Relaxed structures: Sn5SSe5Te4

Biaxial strain was applied to Sn5SSe5Te4 in the (0001) plane. Positive strain is tensile. Indices refer to the conventional cell of the ordered crystal (P3m1). The atoms and the rest of the lattice relaxed, so that the only stress is the imposed one.

Sn5SSe5Te4 (P3m1), -2% biaxial strain in the (0001) plane, relaxed in r2SCAN+D3(BJ) (VASP):
{"group": "P3m1", "cell": {"a": 3.839, "c": 32.587}, "sites": [["S", "1b", "1/3", "2/3", 0.2511], ["Se", "1b", "1/3", "2/3", 0.8484], ["Se", "1c", "2/3", "1/3", 0.1595], ["Se", "1c", "2/3", "1/3", 0.3418], ["Se", "1c", "2/3", "1/3", 0.5459], ["Se", "1c", "2/3", "1/3", 0.7516], ["Sn", "1a", 0, 0, 0.0036], ["Sn", "1a", 0, 0, 0.2078], ["Sn", "1a", 0, 0, 0.39], ["Sn", "1a", 0, 0, 0.5945], ["Sn", "1a", 0, 0, 0.8], ["Te", "1b", "1/3", "2/3", 0.0606], ["Te", "1b", "1/3", "2/3", 0.4473], ["Te", "1b", "1/3", "2/3", 0.6514], ["Te", "1c", "2/3", "1/3", 0.9465]]}

Sn5SSe5Te4 (P3m1), -2% biaxial strain in the (0001) plane, relaxed in rev-vdW-DF2 (VASP):
{"group": "P3m1", "cell": {"a": 3.857, "c": 31.973}, "sites": [["S", "1b", "1/3", "2/3", 0.253], ["Se", "1b", "1/3", "2/3", 0.851], ["Se", "1c", "2/3", "1/3", 0.1573], ["Se", "1c", "2/3", "1/3", 0.3394], ["Se", "1c", "2/3", "1/3", 0.5428], ["Se", "1c", "2/3", "1/3", 0.7496], ["Sn", "1a", 0, 0, 0.0034], ["Sn", "1a", 0, 0, 0.2078], ["Sn", "1a", 0, 0, 0.3895], ["Sn", "1a", 0, 0, 0.5937], ["Sn", "1a", 0, 0, 0.8002], ["Te", "1b", "1/3", "2/3", 0.0637], ["Te", "1b", "1/3", "2/3", 0.4508], ["Te", "1b", "1/3", "2/3", 0.6546], ["Te", "1c", "2/3", "1/3", 0.9431]]}

Sn5SSe5Te4 (P3m1), -1% biaxial strain in the (0001) plane, relaxed in r2SCAN+D3(BJ) (VASP):
{"group": "P3m1", "cell": {"a": 3.879, "c": 32.337}, "sites": [["S", "1b", "1/3", "2/3", 0.2515], ["Se", "1b", "1/3", "2/3", 0.8482], ["Se", "1c", "2/3", "1/3", 0.1602], ["Se", "1c", "2/3", "1/3", 0.3415], ["Se", "1c", "2/3", "1/3", 0.5455], ["Se", "1c", "2/3", "1/3", 0.7514], ["Sn", "1a", 0, 0, 0.004], ["Sn", "1a", 0, 0, 0.2084], ["Sn", "1a", 0, 0, 0.3898], ["Sn", "1a", 0, 0, 0.5942], ["Sn", "1a", 0, 0, 0.7997], ["Te", "1b", "1/3", "2/3", 0.0609], ["Te", "1b", "1/3", "2/3", 0.4469], ["Te", "1b", "1/3", "2/3", 0.6509], ["Te", "1c", "2/3", "1/3", 0.947]]}

Sn5SSe5Te4 (P3m1), -1% biaxial strain in the (0001) plane, relaxed in rev-vdW-DF2 (VASP):
{"group": "P3m1", "cell": {"a": 3.896, "c": 31.71}, "sites": [["S", "1b", "1/3", "2/3", 0.2532], ["Se", "1b", "1/3", "2/3", 0.8511], ["Se", "1c", "2/3", "1/3", 0.1576], ["Se", "1c", "2/3", "1/3", 0.339], ["Se", "1c", "2/3", "1/3", 0.5429], ["Se", "1c", "2/3", "1/3", 0.7497], ["Sn", "1a", 0, 0, 0.0038], ["Sn", "1a", 0, 0, 0.2081], ["Sn", "1a", 0, 0, 0.3891], ["Sn", "1a", 0, 0, 0.5937], ["Sn", "1a", 0, 0, 0.8003], ["Te", "1b", "1/3", "2/3", 0.0638], ["Te", "1b", "1/3", "2/3", 0.45], ["Te", "1b", "1/3", "2/3", 0.6542], ["Te", "1c", "2/3", "1/3", 0.9438]]}

Sn5SSe5Te4 (P3m1), +1% biaxial strain in the (0001) plane, relaxed in r2SCAN+D3(BJ) (VASP):
{"group": "P3m1", "cell": {"a": 3.957, "c": 31.663}, "sites": [["S", "1b", "1/3", "2/3", 0.2527], ["Se", "1b", "1/3", "2/3", 0.8477], ["Se", "1c", "2/3", "1/3", 0.1613], ["Se", "1c", "2/3", "1/3", 0.3409], ["Se", "1c", "2/3", "1/3", 0.545], ["Se", "1c", "2/3", "1/3", 0.7506], ["Sn", "1a", 0, 0, 0.0042], ["Sn", "1a", 0, 0, 0.2095], ["Sn", "1a", 0, 0, 0.3896], ["Sn", "1a", 0, 0, 0.5941], ["Sn", "1a", 0, 0, 0.7991], ["Te", "1b", "1/3", "2/3", 0.0614], ["Te", "1b", "1/3", "2/3", 0.4463], ["Te", "1b", "1/3", "2/3", 0.6505], ["Te", "1c", "2/3", "1/3", 0.9471]]}

Sn5SSe5Te4 (P3m1), +1% biaxial strain in the (0001) plane, relaxed in rev-vdW-DF2 (VASP):
{"group": "P3m1", "cell": {"a": 3.975, "c": 30.97}, "sites": [["S", "1b", "1/3", "2/3", 0.2546], ["Se", "1b", "1/3", "2/3", 0.8512], ["Se", "1c", "2/3", "1/3", 0.1585], ["Se", "1c", "2/3", "1/3", 0.3379], ["Se", "1c", "2/3", "1/3", 0.542], ["Se", "1c", "2/3", "1/3", 0.749], ["Sn", "1a", 0, 0, 0.0043], ["Sn", "1a", 0, 0, 0.2093], ["Sn", "1a", 0, 0, 0.3886], ["Sn", "1a", 0, 0, 0.5934], ["Sn", "1a", 0, 0, 0.7999], ["Te", "1b", "1/3", "2/3", 0.0647], ["Te", "1b", "1/3", "2/3", 0.4492], ["Te", "1b", "1/3", "2/3", 0.6535], ["Te", "1c", "2/3", "1/3", 0.944]]}

Sn5SSe5Te4 (P3m1), +2% biaxial strain in the (0001) plane, relaxed in r2SCAN+D3(BJ) (VASP):
{"group": "P3m1", "cell": {"a": 3.996, "c": 31.282}, "sites": [["S", "1b", "1/3", "2/3", 0.2533], ["Se", "1b", "1/3", "2/3", 0.8478], ["Se", "1c", "2/3", "1/3", 0.1618], ["Se", "1c", "2/3", "1/3", 0.3403], ["Se", "1c", "2/3", "1/3", 0.5444], ["Se", "1c", "2/3", "1/3", 0.7503], ["Sn", "1a", 0, 0, 0.0046], ["Sn", "1a", 0, 0, 0.2102], ["Sn", "1a", 0, 0, 0.3893], ["Sn", "1a", 0, 0, 0.5937], ["Sn", "1a", 0, 0, 0.799], ["Te", "1b", "1/3", "2/3", 0.062], ["Te", "1b", "1/3", "2/3", 0.4459], ["Te", "1b", "1/3", "2/3", 0.6502], ["Te", "1c", "2/3", "1/3", 0.9472]]}

Sn5SSe5Te4 (P3m1), +2% biaxial strain in the (0001) plane, relaxed in rev-vdW-DF2 (VASP):
{"group": "P3m1", "cell": {"a": 4.014, "c": 30.311}, "sites": [["S", "1b", "1/3", "2/3", 0.2563], ["Se", "1b", "1/3", "2/3", 0.8514], ["Se", "1c", "2/3", "1/3", 0.159], ["Se", "1c", "2/3", "1/3", 0.3371], ["Se", "1c", "2/3", "1/3", 0.5406], ["Se", "1c", "2/3", "1/3", 0.7477], ["Sn", "1a", 0, 0, 0.0047], ["Sn", "1a", 0, 0, 0.2104], ["Sn", "1a", 0, 0, 0.3886], ["Sn", "1a", 0, 0, 0.5929], ["Sn", "1a", 0, 0, 0.7994], ["Te", "1b", "1/3", "2/3", 0.0658], ["Te", "1b", "1/3", "2/3", 0.4493], ["Te", "1b", "1/3", "2/3", 0.6533], ["Te", "1c", "2/3", "1/3", 0.9436]]}

Sn5SSe5Te4 (P3m1), +2% biaxial strain in the (0001) plane, other dimensions held, relaxed in r2SCAN+D3(BJ) (VASP):
{"group": "P3m1", "cell": {"a": 3.996, "c": 32.034}, "sites": [["S", "1b", "1/3", "2/3", 0.252], ["Se", "1b", "1/3", "2/3", 0.847], ["Se", "1c", "2/3", "1/3", 0.1624], ["Se", "1c", "2/3", "1/3", 0.3416], ["Se", "1c", "2/3", "1/3", 0.5458], ["Se", "1c", "2/3", "1/3", 0.7516], ["Sn", "1a", 0, 0, 0.0042], ["Sn", "1a", 0, 0, 0.2097], ["Sn", "1a", 0, 0, 0.3896], ["Sn", "1a", 0, 0, 0.594], ["Sn", "1a", 0, 0, 0.7992], ["Te", "1b", "1/3", "2/3", 0.0604], ["Te", "1b", "1/3", "2/3", 0.4451], ["Te", "1b", "1/3", "2/3", 0.6494], ["Te", "1c", "2/3", "1/3", 0.948]]}

Sn5SSe5Te4 (P3m1), +2% biaxial strain in the (0001) plane, other dimensions held, relaxed in rev-vdW-DF2 (VASP):
{"group": "P3m1", "cell": {"a": 4.014, "c": 31.385}, "sites": [["S", "1b", "1/3", "2/3", 0.2539], ["Se", "1b", "1/3", "2/3", 0.8503], ["Se", "1c", "2/3", "1/3", 0.1599], ["Se", "1c", "2/3", "1/3", 0.3385], ["Se", "1c", "2/3", "1/3", 0.5429], ["Se", "1c", "2/3", "1/3", 0.7502], ["Sn", "1a", 0, 0, 0.0043], ["Sn", "1a", 0, 0, 0.2096], ["Sn", "1a", 0, 0, 0.3884], ["Sn", "1a", 0, 0, 0.5934], ["Sn", "1a", 0, 0, 0.8001], ["Te", "1b", "1/3", "2/3", 0.0635], ["Te", "1b", "1/3", "2/3", 0.4476], ["Te", "1b", "1/3", "2/3", 0.6522], ["Te", "1c", "2/3", "1/3", 0.9452]]}
